Relaxed structures: Mo6PtAl

One point defect at a time was put into Mo6PtAl: Mo-on-Al antisite; O interstitial. The perfect cell has 32 atoms. Its lattice was held, and the atoms relaxed.

Mo6PtAl (P-4m2), relaxed in r2SCAN+D3(BJ)-ATM:
{"group": "P-4m2", "cell": {"a": 4.954, "c": 9.926}, "sites": [["Al", "2g", 0, 0.5, 0.1229], ["Mo", "1b", 0.5, 0.5, 0], ["Mo", "1c", 0.5, 0.5, 0.5], ["Mo", "2f", 0.5, 0.5, 0.2476], ["Mo", "4j", 0, 0.2461, 0.8754], ["Mo", "4j", 0, 0.2524, 0.3721], ["Pt", "2g", 0, 0.5, 0.6251]]}

A neutral Mo-on-Al antisite in Mo6PtAl (P-4m2), 32-atom cell, relaxed in r2SCAN:
{"group": "Fmm2", "cell": {"a": 9.932, "b": 9.932, "c": 19.897}, "sites": [["Al", "4a", 0, 0, 0.8113], ["Al", "8b", 0.25, 0.25, 0.1879], ["Mo", "4a", 0, 0, 0.3138], ["Mo", "8c", 0, 0.1235, 0.4377], ["Mo", "8c", 0, 0.1248, 0.9362], ["Mo", "8c", 0, 0.1253, 0.1872], ["Mo", "8c", 0, 0.1278, 0.6881], ["Mo", "8d", 0.2464, 0, 0.4994], ["Mo", "8d", 0.2467, 0, 0.8742], ["Mo", "8d", 0.247, 0, 0.1268], ["Mo", "8d", 0.2498, 0, 0.2499], ["Mo", "16e", 0.1239, 0.2478, 0.8118], ["Mo", "16e", 0.1276, 0.2499, 0.0638], ["Pt", "4a", 0, 0, 0.061], ["Pt", "4a", 0, 0, 0.5646], ["Pt", "8b", 0.25, 0.25, 0.4362]]}

A neutral Mo-on-Al antisite in Mo6PtAl (P-4m2), 32-atom cell, relaxed in PBEsol:
{"group": "Fmm2", "cell": {"a": 9.876, "b": 9.876, "c": 19.794}, "sites": [["Al", "4a", 0, 0, 0.8114], ["Al", "8b", 0.25, 0.25, 0.1878], ["Mo", "4a", 0, 0, 0.3138], ["Mo", "8c", 0, 0.1238, 0.4377], ["Mo", "8c", 0, 0.1246, 0.9364], ["Mo", "8c", 0, 0.1253, 0.1873], ["Mo", "8c", 0, 0.1275, 0.6879], ["Mo", "8d", 0.2469, 0, 0.4995], ["Mo", "8d", 0.247, 0, 0.8741], ["Mo", "8d", 0.2474, 0, 0.1267], ["Mo", "8d", 0.2495, 0, 0.2499], ["Mo", "16e", 0.124, 0.2479, 0.8119], ["Mo", "16e", 0.1273, 0.2499, 0.0635], ["Pt", "4a", 0, 0, 0.0615], ["Pt", "4a", 0, 0, 0.5643], ["Pt", "8b", 0.25, 0.25, 0.4362]]}

A neutral Mo-on-Al antisite in Mo6PtAl (P-4m2), 32-atom cell, relaxed in r2SCAN+D3(BJ)-ATM:
{"group": "Fmm2", "cell": {"a": 9.908, "b": 9.908, "c": 19.851}, "sites": [["Al", "4a", 0, 0, 0.8113], ["Al", "8b", 0.25, 0.25, 0.1879], ["Mo", "4a", 0, 0, 0.3138], ["Mo", "8c", 0, 0.1236, 0.4377], ["Mo", "8c", 0, 0.1248, 0.9361], ["Mo", "8c", 0, 0.1253, 0.1872], ["Mo", "8c", 0, 0.1278, 0.6881], ["Mo", "8d", 0.2465, 0, 0.4994], ["Mo", "8d", 0.2467, 0, 0.8742], ["Mo", "8d", 0.2471, 0, 0.1268], ["Mo", "8d", 0.2498, 0, 0.2499], ["Mo", "16e", 0.1239, 0.2477, 0.8118], ["Mo", "16e", 0.1275, 0.2499, 0.0638], ["Pt", "4a", 0, 0, 0.061], ["Pt", "4a", 0, 0, 0.5646], ["Pt", "8b", 0.25, 0.25, 0.4362]]}

A neutral O interstitial in Mo6PtAl (P-4m2), 32-atom cell, relaxed in r2SCAN:
33
Lattice="-4.9661 4.9661 0 4.9661 4.9661 0 0 -4.9661 -9.9484" pbc="T T T"
Mo 0.011 -3.729 -8.734
Mo 0.02 -1.208 -8.744
Al -2.467 0.01 -8.74
Al 2.505 0.018 -8.749
Mo 0.012 1.236 -8.732
Mo 0.014 3.766 -8.743
Mo -2.487 2.511 -7.532
Mo 2.482 2.498 -7.515
Pt 0.001 -2.463 -6.275
Mo -1.229 -0.044 -6.281
Mo 1.281 0.057 -6.321
Pt 0.02 2.538 -6.302
Mo -1.242 5 -6.261
Mo 1.236 4.95 -6.299
Mo 2.502 2.423 -5.001
Mo -2.65 2.67 -5.032
O -1.429 1.206 -4.718
Mo 0.012 -1.298 -3.701
Mo 0.216 1.266 -3.668
Mo 0.054 3.721 -3.704
Pt -2.444 4.937 -3.691
Pt 2.396 4.872 -3.663
Mo -0.04 6.238 -3.71
Mo -2.468 2.47 -2.427
Mo 2.522 2.499 -2.448
Al 0.019 2.48 -1.23
Mo -3.726 4.968 -1.247
Mo -1.197 4.961 -1.236
Mo 1.233 4.963 -1.221
Mo 3.766 4.962 -1.222
Al 0.016 7.441 -1.224
Mo -2.468 2.491 -0.02
Mo -2.464 7.451 -0.011

A neutral O interstitial in Mo6PtAl (P-4m2), 32-atom cell, relaxed in PBEsol:
33
Lattice="-4.938 4.938 0 4.938 4.938 0 0 -4.938 -9.897" pbc="T T T"
Mo 0.009 -3.707 -8.685
Mo 0.018 -1.206 -8.697
Al -2.457 0.009 -8.696
Al 2.488 0.015 -8.7
Mo 0.012 1.229 -8.688
Mo 0.012 3.739 -8.694
Mo -2.473 2.491 -7.492
Mo 2.464 2.482 -7.477
Mo -1.225 -0.056 -6.258
Mo 1.275 0.055 -6.277
Pt 0.019 2.52 -6.266
Mo 1.235 4.922 -6.255
Pt 0 -2.452 -6.241
Mo -1.238 4.971 -6.225
Mo 2.488 2.415 -4.972
Mo -2.632 2.655 -5
O -1.404 1.2 -4.718
Mo 0.008 -1.285 -3.684
Mo 0.051 3.702 -3.693
Pt -2.431 4.916 -3.671
Mo -0.037 6.201 -3.697
Mo 0.212 1.255 -3.643
Pt 2.39 4.856 -3.643
Mo -2.455 2.459 -2.418
Mo 2.506 2.488 -2.437
Al 0.018 2.469 -1.223
Mo -3.703 4.94 -1.238
Mo -1.193 4.935 -1.232
Mo 1.23 4.937 -1.218
Mo 3.742 4.936 -1.214
Al 0.015 7.401 -1.221
Mo -2.454 2.475 -0.018
Mo -2.45 7.409 -0.01

A neutral O interstitial in Mo6PtAl (P-4m2), 32-atom cell, relaxed in r2SCAN+D3(BJ)-ATM:
33
Lattice="-4.9542 4.9542 0 4.9542 4.9542 0 0 -4.9542 -9.9256" pbc="T T T"
Mo 0.01 -3.719 -8.714
Mo 0.019 -1.206 -8.724
Al -2.462 0.01 -8.719
Al 2.498 0.017 -8.728
Mo 0.013 1.234 -8.713
Mo 0.014 3.755 -8.723
Mo -2.48 2.503 -7.514
Mo 2.475 2.492 -7.499
Pt -0.001 -2.457 -6.26
Mo -1.228 -0.046 -6.27
Mo 1.277 0.057 -6.306
Pt 0.019 2.532 -6.284
Mo 1.234 4.941 -6.285
Mo -1.241 4.988 -6.246
Mo 2.497 2.417 -4.989
Mo -2.645 2.665 -5.02
O -1.423 1.205 -4.711
Mo 0.011 -1.293 -3.691
Mo 0.216 1.263 -3.656
Mo 0.051 3.712 -3.695
Pt -2.438 4.927 -3.683
Pt 2.392 4.861 -3.657
Mo -0.038 6.223 -3.702
Mo -2.461 2.463 -2.423
Mo 2.516 2.493 -2.442
Al 0.019 2.474 -1.227
Mo -1.195 4.949 -1.233
Mo -3.716 4.955 -1.242
Mo 1.231 4.951 -1.219
Mo 3.756 4.95 -1.22
Al 0.017 7.423 -1.222
Mo -2.462 2.484 -0.02
Mo -2.458 7.433 -0.011
